Crystal record: Cr2Ru3Rh3Hg4 (Pmmm)

This crystal was modelled from CrRh3Zn2 (P4/mmm) by making a 1 + 1 superlattice of Rh and Ru (100) planes, then replacing Zn by Hg.

PBEsol: plane-wave DFT (VASP), gave the structure
MACE-MPA-0: machine-learned potential, relaxed for itself
r2SCAN: meta-GGA DFT (VASP), at the PBEsol geometry

Computing times, on virtual CPUs of a shared Intel Xeon server
Method | k-points | One run
PBEsol (VASP) | 10×5×3 | not given
r2SCAN (VASP) | 10×5×3 | not given
SCAN+rVV10 (VASP) | 10×5×3 | not given
MACE-MPA-0 | n/a | under 1 s on 1 CPU
PBEsol+DMFT (w2dynamics) | 12×6×4 | 16 min on 16 CPUs
One run is the wall time to compute the 12-atom cell from scratch, at fixed geometry with those k-points, plus any analysis of its bands, orbitals and charges, which differs between methods. DMFT's k-points and times are for primitive cells, which can have fewer atoms, and one run covers its bands and all the iterations of its loop.

The cell's proportions changed by 24% as it relaxed. The spins were started parallel, and another order may lie lower.

The crystal is orthorhombic (Pmmm). Its primitive cell in JSON:
{"lattice_angstrom": [[-2.8639, 0.0, 0.0], [0.0, 0.0, -5.7891], [0.0, -11.037, 0.0]], "species": ["Cr", "Cr", "Hg", "Hg", "Hg", "Hg", "Ru", "Ru", "Ru", "Rh", "Rh", "Rh"], "fractional": [[0.0, 0.0125, 0.0], [0.0, 0.4875, 0.0], [0.0, 0.9974, 0.322], [0.0, 0.5026, 0.322], [0.0, 0.9974, 0.678], [0.0, 0.5026, 0.678], [0.5, 0.75, 0.5], [0.5, 0.75, 0.1239], [0.5, 0.75, 0.8761], [0.5, 0.25, 0.5], [0.5, 0.25, 0.1423], [0.5, 0.25, 0.8577]]}

Property | PBEsol | MACE-MPA-0 | r2SCAN
Formation energy (eV/atom) | 0.253 | 0.252 | n/a
Spin moment per atom (μB) | 0.24 | n/a | 0.44
Volume per atom (Å³) | 15.25 | 16.03 | n/a
Bulk modulus (GPa) | n/a | 149 | n/a

It has no band gap in PBEsol, and the states at the Fermi level are mainly Ru d, Rh d and Cr d. Dynamical mean-field theory (PBEsol+DMFT in w2dynamics; U = 4.5 eV and J = 0.7 eV on Cr d; U = 4.5 eV and J = 0.67 eV on Rh d; U = 4.7 eV and J = 0.62 eV on Ru d) describes the paramagnet at 600 K. Such results depend on U and J. The paramagnet is a Fermi liquid. It has a mass enhancement of 1.7 and unscreened d moments of up to 1.0 μB.

At 0 K, MACE-MPA-0 finds it unstable, with imaginary vibration at the zone centre (down to 39i cm⁻¹). In PBEsol it is unstable against its elements.